Relaxed structures: Ge

In pure Ge, one Ge atom in 48 was replaced by H, N or Co. All runs used one cell of 48 atoms, in which the atoms and the lattice relaxed.

Ge (P63/mmc), relaxed in LDA (CP2K):
{"group": "P6_3/mmc", "cell": {"a": 3.94, "c": 6.489}, "sites": [["Ge", "4f", "1/3", "2/3", 0.5627]]}

H substituting for Ge in Ge (P63/mmc), 1 in 48, relaxed in r2SCAN (our DFT code):
{"group": "R3", "cell": {"a": 13.716, "c": 19.9}, "sites": [["Ge", "3a", 0, 0, 0.1874], ["Ge", "3a", 0, 0, 0.3112], ["Ge", "3a", 0, 0, 0.5166], ["Ge", "3a", 0, 0, 0.6392], ["Ge", "3a", 0, 0, 0.987], ["Ge", "9b", 0, 0.1683, 0.3523], ["Ge", "9b", 0.0001, 0.6661, 0.4778], ["Ge", "9b", 0.0008, 0.6669, 0.6871], ["Ge", "9b", 0.0011, 0.1655, 0.6868], ["Ge", "9b", 0.0021, 0.5013, 0.6436], ["Ge", "9b", 0.0032, 0.1719, 0.476], ["Ge", "9b", 0.0117, 0.5049, 0.5198], ["Ge", "9b", 0.1402, 0.0001, 0.8101], ["Ge", "9b", 0.1641, 0.4942, 0.8129], ["Ge", "9b", 0.1648, 0.4972, 0.6898], ["Ge", "9b", 0.1665, 0.833, 0.643], ["Ge", "9b", 0.1671, 0.8317, 0.3111], ["Ge", "9b", 0.1672, 0.3347, 0.1875], ["Ge", "9b", 0.171, 0.3436, 0.5187], ["H", "3a", 0, 0, 0.91]]}

H substituting for Ge in Ge (P63/mmc), 1 in 48, relaxed in PBEsol (our DFT code):
{"group": "R3", "cell": {"a": 13.693, "c": 19.83}, "sites": [["Ge", "3a", 0, 0, 0.1873], ["Ge", "3a", 0, 0, 0.3114], ["Ge", "3a", 0, 0, 0.5157], ["Ge", "3a", 0, 0, 0.6387], ["Ge", "3a", 0, 0, 0.9859], ["Ge", "9b", 0.0002, 0.1687, 0.3518], ["Ge", "9b", 0.0006, 0.668, 0.8116], ["Ge", "9b", 0.0006, 0.5004, 0.3096], ["Ge", "9b", 0.0011, 0.667, 0.6872], ["Ge", "9b", 0.0014, 0.1648, 0.688], ["Ge", "9b", 0.0021, 0.5014, 0.6432], ["Ge", "9b", 0.0036, 0.1726, 0.4759], ["Ge", "9b", 0.0142, 0.505, 0.5189], ["Ge", "9b", 0.1323, 0.0005, 0.8117], ["Ge", "9b", 0.164, 0.4937, 0.8132], ["Ge", "9b", 0.1646, 0.4969, 0.6896], ["Ge", "9b", 0.1673, 0.8324, 0.1875], ["Ge", "9b", 0.1676, 0.8312, 0.3116], ["Ge", "9b", 0.1709, 0.3456, 0.5182], ["H", "3a", 0, 0, 0.9071]]}

H substituting for Ge in Ge (P63/mmc), 1 in 48, relaxed in vdW-DF3-opt1 (Quantum ESPRESSO):
{"group": "R3", "cell": {"a": 13.706, "c": 19.865}, "sites": [["Ge", "3a", 0, 0, 0.3196], ["Ge", "3a", 0, 0, 0.5201], ["Ge", "3a", 0, 0, 0.6442], ["Ge", "3a", 0, 0, 0.8496], ["Ge", "3a", 0, 0, 0.9725], ["Ge", "9b", 0.0002, 0.6653, 0.8115], ["Ge", "9b", 0.0004, 0.5002, 0.6428], ["Ge", "9b", 0.0006, 0.1687, 0.6851], ["Ge", "9b", 0.0014, 0.5011, 0.9763], ["Ge", "9b", 0.0015, 0.6671, 0.0205], ["Ge", "9b", 0.0018, 0.1651, 0.0216], ["Ge", "9b", 0.0039, 0.1723, 0.8091], ["Ge", "9b", 0.0134, 0.5041, 0.8523], ["Ge", "9b", 0.1334, 0.0008, 0.1453], ["Ge", "9b", 0.1635, 0.494, 0.1462], ["Ge", "9b", 0.1641, 0.497, 0.0227], ["Ge", "9b", 0.1677, 0.8308, 0.645], ["Ge", "9b", 0.1677, 0.8321, 0.521], ["Ge", "9b", 0.1712, 0.3449, 0.8516], ["H", "3a", 0, 0, 0.2413]]}

H substituting for Ge in Ge (P63/mmc), 1 in 48, relaxed in r2SCAN+rVV10 (our DFT code):
{"group": "R3", "cell": {"a": 13.655, "c": 19.834}, "sites": [["Ge", "3a", 0, 0, 0.3201], ["Ge", "3a", 0, 0, 0.5209], ["Ge", "3a", 0, 0, 0.6446], ["Ge", "3a", 0, 0, 0.8496], ["Ge", "3a", 0, 0, 0.972], ["Ge", "9b", 0, 0.1684, 0.6856], ["Ge", "9b", 0.0001, 0.6661, 0.8111], ["Ge", "9b", 0.0009, 0.6669, 0.0205], ["Ge", "9b", 0.0012, 0.1652, 0.0203], ["Ge", "9b", 0.0022, 0.5014, 0.9768], ["Ge", "9b", 0.0035, 0.1724, 0.8092], ["Ge", "9b", 0.0126, 0.5052, 0.8531], ["Ge", "9b", 0.1375, 0.0001, 0.1436], ["Ge", "9b", 0.164, 0.4938, 0.1464], ["Ge", "9b", 0.1647, 0.4971, 0.0233], ["Ge", "9b", 0.1665, 0.8331, 0.9763], ["Ge", "9b", 0.1672, 0.8316, 0.6445], ["Ge", "9b", 0.1673, 0.3348, 0.5209], ["Ge", "9b", 0.1712, 0.3445, 0.852], ["H", "3a", 0, 0, 0.2427]]}

H substituting for Ge in Ge (P63/mmc), 1 in 48, relaxed in HSE06 (our DFT code):
{"group": "R3", "cell": {"a": 13.753, "c": 19.923}, "sites": [["Ge", "3a", 0, 0, 0.1875], ["Ge", "3a", 0, 0, 0.3114], ["Ge", "3a", 0, 0, 0.5161], ["Ge", "3a", 0, 0, 0.6389], ["Ge", "3a", 0, 0, 0.987], ["Ge", "9b", 0.0001, 0.1388, 0.8101], ["Ge", "9b", 0.0001, 0.1684, 0.3522], ["Ge", "9b", 0.0001, 0.6662, 0.4778], ["Ge", "9b", 0.0008, 0.6669, 0.6871], ["Ge", "9b", 0.001, 0.1652, 0.6865], ["Ge", "9b", 0.0022, 0.5013, 0.6437], ["Ge", "9b", 0.0033, 0.172, 0.476], ["Ge", "9b", 0.0121, 0.5051, 0.5198], ["Ge", "9b", 0.1642, 0.4941, 0.8132], ["Ge", "9b", 0.1648, 0.4971, 0.6899], ["Ge", "9b", 0.1667, 0.833, 0.6431], ["Ge", "9b", 0.1671, 0.8317, 0.3111], ["Ge", "9b", 0.1671, 0.3346, 0.1873], ["Ge", "9b", 0.1711, 0.344, 0.5186], ["H", "3a", 0, 0, 0.9097]]}

H substituting for Ge in Ge (P63/mmc), 1 in 48, relaxed in LDA (CP2K):
{"group": "R3", "cell": {"a": 13.497, "c": 19.569}, "sites": [["Ge", "3a", 0, 0, 0.3186], ["Ge", "3a", 0, 0, 0.5207], ["Ge", "3a", 0, 0, 0.6447], ["Ge", "3a", 0, 0, 0.8496], ["Ge", "3a", 0, 0, 0.9723], ["Ge", "9b", 0.0001, 0.1685, 0.6854], ["Ge", "9b", 0.0003, 0.5003, 0.6431], ["Ge", "9b", 0.0004, 0.6661, 0.8114], ["Ge", "9b", 0.0009, 0.6669, 0.0205], ["Ge", "9b", 0.0012, 0.165, 0.021], ["Ge", "9b", 0.0021, 0.5014, 0.9767], ["Ge", "9b", 0.0034, 0.1723, 0.8093], ["Ge", "9b", 0.013, 0.5049, 0.8527], ["Ge", "9b", 0.1351, 0.0003, 0.1446], ["Ge", "9b", 0.164, 0.494, 0.1462], ["Ge", "9b", 0.165, 0.4974, 0.0228], ["Ge", "9b", 0.1674, 0.8326, 0.5209], ["Ge", "9b", 0.1675, 0.8315, 0.6448], ["Ge", "9b", 0.171, 0.3447, 0.8519], ["H", "3a", 0, 0, 0.2401]]}

N substituting for Ge in Ge (P63/mmc), 1 in 48, relaxed in r2SCAN (our DFT code):
{"group": "R3", "cell": {"a": 13.735, "c": 19.677}, "sites": [["Ge", "3a", 0, 0, 0.1874], ["Ge", "3a", 0, 0, 0.3126], ["Ge", "3a", 0, 0, 0.5188], ["Ge", "3a", 0, 0, 0.6428], ["Ge", "3a", 0, 0, 0.9642], ["Ge", "9b", 0.0008, 0.1679, 0.3541], ["Ge", "9b", 0.0013, 0.6672, 0.0214], ["Ge", "9b", 0.0023, 0.6677, 0.1461], ["Ge", "9b", 0.0024, 0.5014, 0.3144], ["Ge", "9b", 0.0038, 0.1723, 0.4786], ["Ge", "9b", 0.0066, 0.5049, 0.52], ["Ge", "9b", 0.1446, 0.0001, 0.8181], ["Ge", "9b", 0.1627, 0.0006, 0.6913], ["Ge", "9b", 0.1648, 0.3335, 0.188], ["Ge", "9b", 0.1649, 0.0001, 0.0171], ["Ge", "9b", 0.1667, 0.4972, 0.8102], ["Ge", "9b", 0.1668, 0.3341, 0.978], ["Ge", "9b", 0.1672, 0.3353, 0.3134], ["Ge", "9b", 0.1694, 0.8287, 0.5228], ["N", "3a", 0, 0, 0.854]]}

N substituting for Ge in Ge (P63/mmc), 1 in 48, relaxed in PBEsol (our DFT code):
{"group": "R3", "cell": {"a": 13.724, "c": 19.671}, "sites": [["Ge", "3a", 0, 0, 0.2965], ["Ge", "3a", 0, 0, 0.5207], ["Ge", "3a", 0, 0, 0.6459], ["Ge", "3a", 0, 0, 0.852], ["Ge", "3a", 0, 0, 0.976], ["Ge", "9b", 0.0001, 0.1436, 0.1517], ["Ge", "9b", 0.0008, 0.168, 0.6876], ["Ge", "9b", 0.0013, 0.6674, 0.3546], ["Ge", "9b", 0.0024, 0.6675, 0.4794], ["Ge", "9b", 0.0025, 0.5011, 0.6478], ["Ge", "9b", 0.0042, 0.1727, 0.8119], ["Ge", "9b", 0.0067, 0.5046, 0.8531], ["Ge", "9b", 0.1627, 0.0007, 0.0252], ["Ge", "9b", 0.164, 0.0001, 0.3505], ["Ge", "9b", 0.1649, 0.3337, 0.5214], ["Ge", "9b", 0.1665, 0.3338, 0.311], ["Ge", "9b", 0.1667, 0.4972, 0.1434], ["Ge", "9b", 0.1673, 0.3356, 0.6466], ["Ge", "9b", 0.1703, 0.8288, 0.8562], ["N", "3a", 0, 0, 0.1873]]}

N substituting for Ge in Ge (P63/mmc), 1 in 48, relaxed in vdW-DF3-opt1 (Quantum ESPRESSO):
{"group": "R3", "cell": {"a": 13.762, "c": 19.674}, "sites": [["Ge", "3a", 0, 0, 0.1875], ["Ge", "3a", 0, 0, 0.3128], ["Ge", "3a", 0, 0, 0.5181], ["Ge", "3a", 0, 0, 0.6422], ["Ge", "3a", 0, 0, 0.9638], ["Ge", "9b", 0.0003, 0.1649, 0.0168], ["Ge", "9b", 0.0017, 0.1685, 0.3541], ["Ge", "9b", 0.002, 0.6678, 0.0213], ["Ge", "9b", 0.0024, 0.5015, 0.3149], ["Ge", "9b", 0.0029, 0.668, 0.1461], ["Ge", "9b", 0.004, 0.1727, 0.4786], ["Ge", "9b", 0.0063, 0.5045, 0.5195], ["Ge", "9b", 0.1443, 0.0005, 0.8185], ["Ge", "9b", 0.1619, 0.0003, 0.6917], ["Ge", "9b", 0.1645, 0.3336, 0.1882], ["Ge", "9b", 0.1666, 0.3347, 0.9775], ["Ge", "9b", 0.1666, 0.4975, 0.81], ["Ge", "9b", 0.1678, 0.3363, 0.3136], ["Ge", "9b", 0.1693, 0.8287, 0.5231], ["N", "3a", 0, 0, 0.8541]]}

N substituting for Ge in Ge (P63/mmc), 1 in 48, relaxed in r2SCAN+rVV10 (our DFT code):
{"group": "R3", "cell": {"a": 13.684, "c": 19.606}, "sites": [["Ge", "3a", 0, 0, 0.2973], ["Ge", "3a", 0, 0, 0.5208], ["Ge", "3a", 0, 0, 0.646], ["Ge", "3a", 0, 0, 0.8521], ["Ge", "3a", 0, 0, 0.9761], ["Ge", "9b", 0.0008, 0.1679, 0.6875], ["Ge", "9b", 0.0013, 0.6673, 0.3547], ["Ge", "9b", 0.0025, 0.6677, 0.4795], ["Ge", "9b", 0.0025, 0.5014, 0.6479], ["Ge", "9b", 0.0039, 0.1725, 0.8119], ["Ge", "9b", 0.0067, 0.5049, 0.8532], ["Ge", "9b", 0.1445, 0.0002, 0.1516], ["Ge", "9b", 0.1627, 0.0007, 0.0248], ["Ge", "9b", 0.1647, 0.0001, 0.3503], ["Ge", "9b", 0.1647, 0.3335, 0.5213], ["Ge", "9b", 0.1668, 0.4972, 0.1434], ["Ge", "9b", 0.1668, 0.3341, 0.3112], ["Ge", "9b", 0.1672, 0.3353, 0.6467], ["Ge", "9b", 0.1695, 0.8287, 0.8562], ["N", "3a", 0, 0, 0.1874]]}

N substituting for Ge in Ge (P63/mmc), 1 in 48, relaxed in HSE06 (our DFT code):
{"group": "R3", "cell": {"a": 13.77, "c": 19.676}, "sites": [["Ge", "3a", 0, 0, 0.1875], ["Ge", "3a", 0, 0, 0.3128], ["Ge", "3a", 0, 0, 0.5185], ["Ge", "3a", 0, 0, 0.6427], ["Ge", "3a", 0, 0, 0.9634], ["Ge", "9b", 0, 0.498, 0.8545], ["Ge", "9b", 0.0008, 0.168, 0.354], ["Ge", "9b", 0.0013, 0.6672, 0.0213], ["Ge", "9b", 0.0023, 0.6677, 0.1462], ["Ge", "9b", 0.0027, 0.5016, 0.3147], ["Ge", "9b", 0.0036, 0.1723, 0.4786], ["Ge", "9b", 0.0069, 0.5049, 0.5198], ["Ge", "9b", 0.1443, 0.0005, 0.8187], ["Ge", "9b", 0.1625, 0.0007, 0.6916], ["Ge", "9b", 0.1648, 0.0001, 0.0166], ["Ge", "9b", 0.1669, 0.4973, 0.8099], ["Ge", "9b", 0.1669, 0.3341, 0.9779], ["Ge", "9b", 0.1672, 0.3354, 0.3134], ["Ge", "9b", 0.1692, 0.8289, 0.5229], ["N", "3a", 0, 0, 0.8545]]}

N substituting for Ge in Ge (P63/mmc), 1 in 48, relaxed in LDA (CP2K):
{"group": "R3", "cell": {"a": 13.531, "c": 19.374}, "sites": [["Ge", "3a", 0, 0, 0.2972], ["Ge", "3a", 0, 0, 0.5207], ["Ge", "3a", 0, 0, 0.646], ["Ge", "3a", 0, 0, 0.852], ["Ge", "3a", 0, 0, 0.9761], ["Ge", "9b", 0.0009, 0.168, 0.6874], ["Ge", "9b", 0.0014, 0.6673, 0.3546], ["Ge", "9b", 0.0025, 0.6677, 0.4795], ["Ge", "9b", 0.0026, 0.5015, 0.648], ["Ge", "9b", 0.0039, 0.1726, 0.8119], ["Ge", "9b", 0.0066, 0.5049, 0.8531], ["Ge", "9b", 0.1447, 0.0002, 0.1517], ["Ge", "9b", 0.1627, 0.0008, 0.0249], ["Ge", "9b", 0.1647, 0, 0.3501], ["Ge", "9b", 0.1648, 0.3336, 0.5213], ["Ge", "9b", 0.1667, 0.4973, 0.1433], ["Ge", "9b", 0.1669, 0.3342, 0.3112], ["Ge", "9b", 0.1672, 0.3354, 0.6468], ["Ge", "9b", 0.1695, 0.8287, 0.8563], ["N", "3a", 0, 0, 0.1875]]}

Co substituting for Ge in Ge (P63/mmc), 1 in 48, relaxed in r2SCAN (our DFT code):
{"group": "R3", "cell": {"a": 13.776, "c": 19.802}, "sites": [["Co", "3a", 0, 0, 0.8563], ["Ge", "3a", 0, 0, 0.1882], ["Ge", "3a", 0, 0, 0.3126], ["Ge", "3a", 0, 0, 0.5205], ["Ge", "3a", 0, 0, 0.6445], ["Ge", "3a", 0, 0, 0.9721], ["Ge", "9b", 0, 0.6666, 0.8125], ["Ge", "9b", 0.0001, 0.6663, 0.6878], ["Ge", "9b", 0.0003, 0.1662, 0.6886], ["Ge", "9b", 0.0009, 0.5003, 0.6452], ["Ge", "9b", 0.0013, 0.1689, 0.4786], ["Ge", "9b", 0.0046, 0.5021, 0.5208], ["Ge", "9b", 0.1529, 0.0002, 0.8137], ["Ge", "9b", 0.1648, 0.0002, 0.0207], ["Ge", "9b", 0.166, 0.4992, 0.0209], ["Ge", "9b", 0.1662, 0.4984, 0.8121], ["Ge", "9b", 0.1665, 0.3335, 0.188], ["Ge", "9b", 0.1668, 0.8332, 0.6458], ["Ge", "9b", 0.167, 0.8329, 0.3126], ["Ge", "9b", 0.1687, 0.8312, 0.5212]]}

Co substituting for Ge in Ge (P63/mmc), 1 in 48, relaxed in PBEsol (our DFT code):
{"group": "R3", "cell": {"a": 13.773, "c": 19.767}, "sites": [["Co", "3a", 0, 0, 0.1889], ["Ge", "3a", 0, 0, 0.3034], ["Ge", "3a", 0, 0, 0.5216], ["Ge", "3a", 0, 0, 0.646], ["Ge", "3a", 0, 0, 0.854], ["Ge", "3a", 0, 0, 0.9781], ["Ge", "9b", 0, 0.6668, 0.1459], ["Ge", "9b", 0.0002, 0.6662, 0.0211], ["Ge", "9b", 0.0003, 0.1663, 0.0225], ["Ge", "9b", 0.001, 0.5002, 0.9784], ["Ge", "9b", 0.0012, 0.1688, 0.812], ["Ge", "9b", 0.0045, 0.5017, 0.8539], ["Ge", "9b", 0.152, 0.0003, 0.1478], ["Ge", "9b", 0.1641, 0.0001, 0.3537], ["Ge", "9b", 0.166, 0.4991, 0.3543], ["Ge", "9b", 0.1663, 0.4987, 0.1452], ["Ge", "9b", 0.1665, 0.3335, 0.5214], ["Ge", "9b", 0.1667, 0.3335, 0.9792], ["Ge", "9b", 0.167, 0.8329, 0.6461], ["Ge", "9b", 0.1686, 0.3375, 0.8545]]}

Co substituting for Ge in Ge (P63/mmc), 1 in 48, relaxed in vdW-DF3-opt1 (Quantum ESPRESSO):
{"group": "R3", "cell": {"a": 13.783, "c": 19.8}, "sites": [["Co", "3a", 0, 0, 0.1885], ["Ge", "3a", 0, 0, 0.3028], ["Ge", "3a", 0, 0, 0.5218], ["Ge", "3a", 0, 0, 0.6461], ["Ge", "3a", 0, 0, 0.8537], ["Ge", "3a", 0, 0, 0.9778], ["Ge", "9b", 0.0001, 0.6658, 0.0212], ["Ge", "9b", 0.0003, 0.6667, 0.4793], ["Ge", "9b", 0.0004, 0.1661, 0.0227], ["Ge", "9b", 0.0012, 0.5001, 0.9781], ["Ge", "9b", 0.0015, 0.1691, 0.812], ["Ge", "9b", 0.0043, 0.5018, 0.8537], ["Ge", "9b", 0.1521, 0.0001, 0.1479], ["Ge", "9b", 0.1639, 0.0003, 0.3536], ["Ge", "9b", 0.1657, 0.4988, 0.3543], ["Ge", "9b", 0.1663, 0.4988, 0.1451], ["Ge", "9b", 0.1664, 0.3336, 0.5216], ["Ge", "9b", 0.1667, 0.8332, 0.9794], ["Ge", "9b", 0.1671, 0.8327, 0.6462], ["Ge", "9b", 0.1687, 0.3377, 0.8548]]}

Co substituting for Ge in Ge (P63/mmc), 1 in 48, relaxed in r2SCAN+rVV10 (our DFT code):
{"group": "R3", "cell": {"a": 13.724, "c": 19.743}, "sites": [["Co", "3a", 0, 0, 0.8567], ["Ge", "3a", 0, 0, 0.1883], ["Ge", "3a", 0, 0, 0.3126], ["Ge", "3a", 0, 0, 0.5204], ["Ge", "3a", 0, 0, 0.6443], ["Ge", "3a", 0, 0, 0.9724], ["Ge", "9b", 0, 0.6667, 0.1458], ["Ge", "9b", 0.0002, 0.6663, 0.6878], ["Ge", "9b", 0.0004, 0.1663, 0.6885], ["Ge", "9b", 0.001, 0.5003, 0.6452], ["Ge", "9b", 0.0015, 0.1691, 0.4785], ["Ge", "9b", 0.0049, 0.5022, 0.5208], ["Ge", "9b", 0.1526, 0.0002, 0.8134], ["Ge", "9b", 0.1648, 0.0002, 0.0209], ["Ge", "9b", 0.166, 0.4991, 0.0209], ["Ge", "9b", 0.1661, 0.4982, 0.8122], ["Ge", "9b", 0.1665, 0.3335, 0.1881], ["Ge", "9b", 0.1668, 0.3337, 0.6457], ["Ge", "9b", 0.1669, 0.8329, 0.3126], ["Ge", "9b", 0.1689, 0.8311, 0.5212]]}

Co substituting for Ge in Ge (P63/mmc), 1 in 48, relaxed in HSE06 (our DFT code):
{"group": "R3", "cell": {"a": 13.793, "c": 19.869}, "sites": [["Co", "3a", 0, 0, 0.1936], ["Ge", "3a", 0, 0, 0.3104], ["Ge", "3a", 0, 0, 0.5218], ["Ge", "3a", 0, 0, 0.6461], ["Ge", "3a", 0, 0, 0.8526], ["Ge", "3a", 0, 0, 0.9765], ["Ge", "9b", 0.0001, 0.6665, 0.1458], ["Ge", "9b", 0.0001, 0.1499, 0.1454], ["Ge", "9b", 0.0001, 0.6671, 0.3545], ["Ge", "9b", 0.0006, 0.1661, 0.0207], ["Ge", "9b", 0.0013, 0.5006, 0.9787], ["Ge", "9b", 0.0021, 0.1701, 0.8115], ["Ge", "9b", 0.0067, 0.5035, 0.8543], ["Ge", "9b", 0.1657, 0.4969, 0.1465], ["Ge", "9b", 0.1658, 0.499, 0.3539], ["Ge", "9b", 0.1663, 0.0004, 0.3552], ["Ge", "9b", 0.1665, 0.3338, 0.5214], ["Ge", "9b", 0.1667, 0.8327, 0.6459], ["Ge", "9b", 0.1669, 0.833, 0.9786], ["Ge", "9b", 0.1698, 0.3396, 0.8539]]}

Co substituting for Ge in Ge (P63/mmc), 1 in 48, relaxed in LDA (CP2K):
{"group": "R3", "cell": {"a": 13.572, "c": 19.503}, "sites": [["Co", "3a", 0, 0, 0.8558], ["Ge", "3a", 0, 0, 0.1882], ["Ge", "3a", 0, 0, 0.3126], ["Ge", "3a", 0, 0, 0.5207], ["Ge", "3a", 0, 0, 0.6448], ["Ge", "3a", 0, 0, 0.9708], ["Ge", "9b", 0, 0.6666, 0.4792], ["Ge", "9b", 0.0001, 0.6663, 0.6878], ["Ge", "9b", 0.0003, 0.1664, 0.6889], ["Ge", "9b", 0.001, 0.5003, 0.6452], ["Ge", "9b", 0.0012, 0.1688, 0.4786], ["Ge", "9b", 0.0045, 0.5019, 0.5207], ["Ge", "9b", 0.1524, 0.0003, 0.814], ["Ge", "9b", 0.1644, 0.0001, 0.0206], ["Ge", "9b", 0.1661, 0.4991, 0.021], ["Ge", "9b", 0.1662, 0.4985, 0.812], ["Ge", "9b", 0.1665, 0.3335, 0.1881], ["Ge", "9b", 0.1668, 0.3336, 0.6458], ["Ge", "9b", 0.1669, 0.8329, 0.3127], ["Ge", "9b", 0.1687, 0.3375, 0.5212]]}
